Crystal record: Sc4BiTe3 (I4/mmm)

The starting structure is a calculated one from the Alexandria database (agm002381464).

VASP relaxed the cell in r2SCAN, with PBE PAW potentials (Sc_sv, Te, Bi_d), a 450 eV cutoff, Gaussian smearing of 0.1 eV. A copy was also relaxed with PBEsol (GPAW) and the machine-learned potential PET-OMat-S.

Computing times, on virtual CPUs of a shared Intel Xeon server
Method | k-points | One run
r2SCAN (VASP) | 9×9×9 | not given
r2SCAN (GPAW) | 9×9×9 | 11 min on 8 CPUs
PBEsol (GPAW) | 9×9×9 | 5.6 min on 8 CPUs
MS0 (VASP) | 9×9×9 | not given
SCAN (VASP) | 9×9×9 | not given
PET-OMat-S | n/a | under 1 s on 1 CPU
One run is the wall time to compute the 8-atom cell from scratch, at fixed geometry with those k-points, plus any analysis of its bands, orbitals and charges, which differs between methods.

The density of states is a broadened average over interpolated bands, and can be 20% or more from the value at the Fermi level itself.

Tetragonal, I4/mmm (No. 139), with a = 5.925 Å, c = 11.851 Å
Sc 4c (0, 1/2, 0), 4e (0, 0, 0.2504)
Te 2b (0, 0, 1/2), 4d (0, 1/2, 1/4)
Bi 2a (0, 0, 0)

Formation energy (eV/atom): r2SCAN gives −1.179, PBEsol gives −1.066, PET-OMat-S gives −0.989
Volume per atom (Å³): r2SCAN gives 26.00, PBEsol gives 24.81, PET-OMat-S gives 26.09
Bulk modulus (GPa): PET-OMat-S gives 61
Density of states within 0.4 eV of E_F (states/eV per atom): r2SCAN gives 0.72, PBEsol gives 0.67

It has no band gap in r2SCAN, and the states at the Fermi level are mainly Sc d.

At 0 K, PET-OMat-S finds a vibration that is very soft or unstable.